Relaxed structures: YNbO4

In YNbO4 at 1.5 GPa, every Y atom was replaced by La or Lu. Each began in the structure of YNbO4, and the atoms and the lattice relaxed at 1.5 GPa within its symmetry.

LaNbO4 (Cmmm), at 1.5 GPa, relaxed in PBEsol (VASP):
{"group": "Cmmm", "cell": {"a": 7.196, "b": 7.343, "c": 3.267}, "sites": [["La", "2a", 0, 0, 0], ["Nb", "2c", 0, 0.5, 0.5], ["O", "4h", 0.2324, 0, 0.5], ["O", "4i", 0, 0.3284, 0]]}

LuNbO4 (Cmmm), at 1.5 GPa, relaxed in PBEsol (VASP):
{"group": "Cmmm", "cell": {"a": 6.763, "b": 6.935, "c": 3.173}, "sites": [["Lu", "2a", 0, 0, 0], ["Nb", "2c", 0, 0.5, 0.5], ["O", "4h", 0.2138, 0, 0.5], ["O", "4i", 0, 0.3173, 0]]}
